Monoclinic Ni2GeO6 from first principles

This crystal was modelled from Pd2GeO6 (C2/m) by replacing Pd by Ni.

Method
Structure relaxed by r2SCAN+rVV10 in our DFT code. Also run on that structure: the hybrid HSE06 (our DFT code). Relaxed separately: rVV10 (our DFT code).

Computing times, on virtual CPUs of a shared AMD EPYC server
Method | k-points | One run
r2SCAN+rVV10 (our DFT code) | 9×5×9 | 90 s on 1 CPU
rVV10 (our DFT code) | 9×5×9 | 42 s on 1 CPU
r2SCAN (VASP) | 9×5×9 | not given
TM (VASP) | 9×5×9 | not given
ωB97X (VASP) | 5×3×5 | not given
HSE06 (our DFT code) | 5×3×5 | 66 s on 1 CPU
RPA@r2SCAN (VASP) | n/a | not given
PBEsol+DMFT (w2dynamics) | 12×6×12 | not given
One run is the wall time to compute the 9-atom cell from scratch, at fixed geometry with those k-points, plus any analysis of its bands, orbitals and charges, which differs between methods. The RPA's time for a cell covers about twenty starts of its program, on the primitive cell and several k-meshes, which count as one run. DMFT's k-points and times are for primitive cells, which can have fewer atoms, and one run covers its bands and all the iterations of its loop.

The properties listed below are for a state with no moment on Ni.

Structure
Monoclinic, C2/m (No. 12), with a = 11.899 Å, b = 2.807 Å, c = 5.522 Å, β = 101.5°
O 4i (0.1622, 0, 0.112), 4i (0.1750, 0, 0.562), 4i (0.5075, 0, 0.233)
Ge 2a (0, 0, 0)
Ni 4i (0.3328, 0, 0.663)

Ni has 6 O at 1.85 to 1.87 Å; Ge has 6 O at 1.89 to 1.91 Å.

Properties
Band gap (eV): r2SCAN+rVV10 gives 1.51, HSE06 gives 2.73, rVV10 gives 0.96
Formation energy (eV/atom): r2SCAN+rVV10 gives −1.190, rVV10 gives −1.098
Volume per atom (Å³): r2SCAN+rVV10 gives 10.04, rVV10 gives 10.52
Bulk modulus (GPa): rVV10 gives 79
Harmonic-mean electron mass (m_e): r2SCAN+rVV10 gives 1.364, rVV10 gives 1.304
Harmonic-mean hole mass (m_e): r2SCAN+rVV10 gives 2.56, rVV10 gives 2.47

In r2SCAN+rVV10 the gap is indirect; the valence edge is mainly O p and Ni d; the conduction edge is mainly Ni d and O p. ωB97X typically makes a semiconductor's gap 4.2 eV too wide. The hybrid ωB97X in the program VASP disagrees on the band gap, giving 7.55 eV. Dynamical mean-field theory (PBEsol+DMFT in w2dynamics; U = 8.9 eV and J = 0.93 eV on Ni d; a static U of 8 eV on O p) describes the paramagnet at 600 K. Such results depend on U and J, and a gap is typically 0.6 eV off. The paramagnet is an insulator, whose states are 39% Ni d just below the gap and 49% just above. It has a gap of about 1.4 eV and no large unscreened d moment.

Stability
At 0 K, r2SCAN+rVV10 finds no imaginary vibration at the zone centre. The RPA's numerical error is about 5 meV per atom in a crystal with a clear gap and 15 in one without, or at times three times that, so it doesn't resolve smaller differences. Its formation energies count from magnetic elements whose own energies can be 0.1 to 0.2 eV per atom off. In RPA@r2SCAN (VASP), at the r2SCAN+rVV10 geometry, this crystal's formation energy from the elements is −1.038 eV/atom.